Co2V2Se3S3 (Pm)

This crystal was derived from CoVS3 (P21/m) by making a 1 + 1 superlattice of S and Se (010) planes (on the ordered crystal's own axes).

The geometry is from r2SCAN (VASP, 500 eV cutoff) under symmetry constraints. Values from PBEsol (VASP) and the machine-learned potential MACE-MPA-0 follow a separate relaxation.

Computing times, on virtual CPUs of a shared Intel Xeon server
Method | k-points | One run
r2SCAN (VASP) | 9×5×4 | not given
r2SCAN (GPAW) | 9×5×4 | 3.9 min on 8 CPUs
PBEsol (VASP) | 9×5×4 | not given
LAK (VASP) | 9×5×4 | not given
MACE-MPA-0 | n/a | under 1 s on 1 CPU
PBEsol+DMFT (w2dynamics) | 10×6×4 | not given
One run is the wall time to compute the 10-atom cell from scratch, at fixed geometry with those k-points, plus any analysis of its bands, orbitals and charges, which differs between methods. DMFT's k-points and times are for primitive cells, which can have fewer atoms, and one run covers its bands and all the iterations of its loop.

The properties listed below are for a state with no moment on Co. The formation energy's elemental references include the S8 molecule. The density of states is a broadened average over interpolated bands, and can be 20% or more from the value at the Fermi level itself.

The crystal is monoclinic (Pm). Its primitive cell in extended XYZ format, in Å:
10
Lattice="0 0 -3.3606 1.7193 -5.8908 0 -8.2653 0.0527 0" pbc="T T T"
Se 1.199 -4.149 -2.52
Se -3.782 -5.801 -2.52
Se -1.859 -3.084 -2.52
S 0.333 -1.391 -0.84
S -2.847 -0.212 -0.84
S -4.404 -2.927 -0.84
V -1.035 -0.602 -2.52
V -5.594 -5.045 -0.84
Co -3.725 -1.641 -2.52
Co -2.749 -4.392 -0.84

Property | Method and value
Formation energy (eV/atom) | r2SCAN gives −0.689, PBEsol gives −0.689, MACE-MPA-0 gives −0.582
Volume per atom (Å³) | r2SCAN gives 16.33, PBEsol gives 15.49, MACE-MPA-0 gives 16.90
Bulk modulus (GPa) | MACE-MPA-0 gives 64
Density of states within 0.4 eV of E_F (states/eV per atom) | r2SCAN gives 0.52, PBEsol gives 0.57

It has no band gap in r2SCAN, and the states at the Fermi level are mainly V d and Co d. Dynamical mean-field theory (PBEsol+DMFT in w2dynamics; U = 7.3 eV and J = 0.88 eV on Co d; U = 4.9 eV and J = 0.64 eV on V d; a static U of 3 eV on S p and 3 eV on Se p) describes the paramagnet at 600 K. Such results depend on U and J, and some true Mott insulators stay metals. The paramagnet is a Fermi liquid. It has a mass enhancement of 1.5 and no large unscreened d moment.

At 0 K, MACE-MPA-0 finds it unstable, with imaginary vibration in a supercell of 80 atoms (down to 70i cm⁻¹).